Relaxed structures: Au2In3Sb

In Au2In3Sb, one Au atom in 8 (next to 5 In and 3 Sb) was replaced by Zn, Ag or Cd. All runs used one cell of 24 atoms, in which the atoms and the lattice relaxed.

Zn substituting for Au (next to 5 In and 3 Sb) in Au2In3Sb (R3m), 1 in 8, relaxed in PBEsol (VASP):
{"group": "R3m", "cell": {"a": 9.266, "c": 23.123}, "sites": [["Au", "3a", 0, 0, 0.4998], ["Au", "9b", 0.0007, 0.5004, 0.5003], ["Au", "9b", 0.1671, 0.3342, 0.3319], ["In", "3a", 0, 0, 0.1288], ["In", "3a", 0, 0, 0.6215], ["In", "3a", 0, 0, 0.8776], ["In", "9b", 0.0001, 0.5, 0.6214], ["In", "9b", 0.167, 0.334, 0.2086], ["In", "9b", 0.1672, 0.3343, 0.4604], ["Sb", "3a", 0, 0, 0.3758], ["Sb", "9b", 0.1683, 0.3365, 0.7097], ["Zn", "3a", 0, 0, 0.9998]]}

Ag substituting for Au (next to 5 In and 3 Sb) in Au2In3Sb (R3m), 1 in 8, relaxed in PBEsol (VASP):
{"group": "R3m", "cell": {"a": 9.292, "c": 23.063}, "sites": [["Ag", "3a", 0, 0, 0.9995], ["Au", "3a", 0, 0, 0.5001], ["Au", "9b", 0.1667, 0.3334, 0.3348], ["Au", "9b", 0.167, 0.3341, 0.8331], ["In", "3a", 0, 0, 0.1236], ["In", "3a", 0, 0, 0.3782], ["In", "3a", 0, 0, 0.8716], ["In", "9b", 0.0001, 0.5, 0.125], ["In", "9b", 0.0006, 0.5003, 0.8728], ["In", "9b", 0.1669, 0.3339, 0.7116], ["Sb", "3a", 0, 0, 0.6243], ["Sb", "9b", 0.1668, 0.3336, 0.9571]]}

Cd substituting for Au (next to 5 In and 3 Sb) in Au2In3Sb (R3m), 1 in 8, relaxed in PBEsol (VASP):
{"group": "R3m", "cell": {"a": 9.305, "c": 23.321}, "sites": [["Au", "3a", 0, 0, 0.5002], ["Au", "9b", 0.0014, 0.5007, 0.5001], ["Au", "9b", 0.1671, 0.3342, 0.3315], ["Cd", "3a", 0, 0, 0.0004], ["In", "3a", 0, 0, 0.1314], ["In", "3a", 0, 0, 0.621], ["In", "3a", 0, 0, 0.8749], ["In", "9b", 0.0008, 0.5004, 0.1272], ["In", "9b", 0.1674, 0.3349, 0.2085], ["In", "9b", 0.1713, 0.3425, 0.9534], ["Sb", "3a", 0, 0, 0.3767], ["Sb", "9b", 0.0079, 0.504, 0.3778]]}
